Relaxed structures: SnSi5C6

In SnSi5C6, one C atom in 24 (site 2 of 6) was replaced by B, N or P. All runs used one cell of 48 atoms, in which the atoms and the lattice relaxed.

B substituting for C (site 2 of 6) in SnSi5C6 (P3m1), 1 in 24, spin-polarized, relaxed in PBEsol:
{"group": "P3m1", "cell": {"a": 6.325, "c": 15.659}, "sites": [["B", "1a", 0, 0, 0.3781], ["C", "1a", 0, 0, 0.8588], ["C", "1b", "1/3", "2/3", 0.2173], ["C", "1b", "1/3", "2/3", 0.5389], ["C", "1c", "2/3", "1/3", 0.0574], ["C", "1c", "2/3", "1/3", 0.7017], ["C", "3d", 0.0005, 0.5003, 0.8588], ["C", "3d", 0.1668, 0.3336, 0.7], ["C", "3d", 0.1669, 0.3338, 0.0594], ["C", "3d", 0.3363, 0.1682, 0.5413], ["C", "3d", 0.3368, 0.1684, 0.2149], ["C", "3d", 0.5003, 0.0007, 0.3777], ["Si", "1a", 0, 0, 0.5022], ["Si", "1b", "1/3", "2/3", 0.3391], ["Si", "1b", "1/3", "2/3", 0.6597], ["Si", "1c", "2/3", "1/3", 0.1755], ["Si", "1c", "2/3", "1/3", 0.8211], ["Si", "3d", 0.1667, 0.3334, 0.1781], ["Si", "3d", 0.1668, 0.3336, 0.8203], ["Si", "3d", 0.335, 0.1675, 0.6608], ["Si", "3d", 0.3383, 0.1691, 0.3367], ["Si", "3d", 0.5007, 0.0015, 0.4995], ["Sn", "1a", 0, 0, 0.9987], ["Sn", "3d", 0.001, 0.5005, 0.998]]}

N substituting for C (site 2 of 6) in SnSi5C6 (P3m1), 1 in 24, relaxed in PBEsol:
{"group": "P3m1", "cell": {"a": 6.314, "c": 15.513}, "sites": [["C", "1a", 0, 0, 0.8583], ["C", "1b", "1/3", "2/3", 0.217], ["C", "1b", "1/3", "2/3", 0.5389], ["C", "1c", "2/3", "1/3", 0.0609], ["C", "1c", "2/3", "1/3", 0.6978], ["C", "3d", 0.0016, 0.5008, 0.3781], ["C", "3d", 0.1665, 0.333, 0.0594], ["C", "3d", 0.1666, 0.3332, 0.6988], ["C", "3d", 0.3306, 0.1653, 0.2182], ["C", "3d", 0.3321, 0.166, 0.5373], ["C", "3d", 0.5001, 0.0003, 0.8583], ["N", "1a", 0, 0, 0.3786], ["Si", "1a", 0, 0, 0.5007], ["Si", "1b", "1/3", "2/3", 0.3377], ["Si", "1b", "1/3", "2/3", 0.6605], ["Si", "1c", "2/3", "1/3", 0.1793], ["Si", "1c", "2/3", "1/3", 0.8199], ["Si", "3d", 0.001, 0.5005, 0.5003], ["Si", "3d", 0.1666, 0.3332, 0.8203], ["Si", "3d", 0.1668, 0.3335, 0.1774], ["Si", "3d", 0.3322, 0.1661, 0.66], ["Si", "3d", 0.3401, 0.17, 0.3381], ["Sn", "1a", 0, 0, 0.9988], ["Sn", "3d", 0.5003, 0.0006, 0.9992]]}

P substituting for C (site 2 of 6) in SnSi5C6 (P3m1), 1 in 24, spin-polarized, relaxed in PBEsol:
{"group": "P3m1", "cell": {"a": 6.369, "c": 15.671}, "sites": [["C", "1a", 0, 0, 0.859], ["C", "1b", "1/3", "2/3", 0.2167], ["C", "1b", "1/3", "2/3", 0.5393], ["C", "1c", "2/3", "1/3", 0.055], ["C", "1c", "2/3", "1/3", 0.7026], ["C", "3d", 0.0006, 0.5003, 0.8588], ["C", "3d", 0.0018, 0.5009, 0.3783], ["C", "3d", 0.1668, 0.3337, 0.7004], ["C", "3d", 0.167, 0.334, 0.0584], ["C", "3d", 0.3371, 0.1686, 0.2125], ["C", "3d", 0.3382, 0.1691, 0.5427], ["P", "1a", 0, 0, 0.3767], ["Si", "1a", 0, 0, 0.516], ["Si", "1b", "1/3", "2/3", 0.3376], ["Si", "1b", "1/3", "2/3", 0.6614], ["Si", "1c", "2/3", "1/3", 0.1718], ["Si", "1c", "2/3", "1/3", 0.8226], ["Si", "3d", 0.1668, 0.3335, 0.8213], ["Si", "3d", 0.1669, 0.3338, 0.1758], ["Si", "3d", 0.3363, 0.1682, 0.6636], ["Si", "3d", 0.374, 0.187, 0.3312], ["Si", "3d", 0.5001, 0.0002, 0.501], ["Sn", "1a", 0, 0, 0.9996], ["Sn", "3d", 0.0018, 0.5009, 0.9983]]}
